Computed properties of PdInSn (P3m1)

This crystal was derived from CuInSn (Cm; itself made from In by substitution) by replacing Cu by Pd.

We optimised the atoms and lattice with plane-wave PBE in VASP, keeping the symmetry. For comparison we relaxed it with the machine-learned potential PET-OMat-S.

Computing times, on virtual CPUs of a shared server
Method | k-points | One run
PBE (VASP) | 13×13×7 | 56 s on 1 CPU
PET-OMat-S | n/a | under 1 s on 1 CPU
One run is the wall time to compute the 3-atom cell from scratch, at fixed geometry with those k-points, plus any analysis of its bands, orbitals and charges, which differs between methods.

The density of states is a broadened average over interpolated bands, and can be 20% or more from the value at the Fermi level itself. The Fermi velocity is from interpolated bands, which at times puts it 10 to 20% too low.

The crystal is trigonal (P3m1). Its primitive cell in extended XYZ format, in Å:
3
Lattice="2.9631 -1.7112 0.0679 2.9631 1.7112 0.0679 -0.1497 0 6.5293" pbc="T T T"
Pd 3.9 0 2.29
In -0.005 0 0.206
Sn 1.881 0 4.169

Formation energy (eV/atom): PBE gives −0.265, PET-OMat-S gives −0.286
Volume per atom (Å³): PBE gives 22.08, PET-OMat-S gives 22.19
Bulk modulus (GPa): PET-OMat-S gives 64
Density of states at E_F (states/eV per atom): PBE gives 0.37
Mean Fermi velocity (10⁵ m/s): PBE gives 8.2

It has no band gap in PBE.

At 0 K, PET-OMat-S finds no imaginary vibration in a supercell of 12 atoms.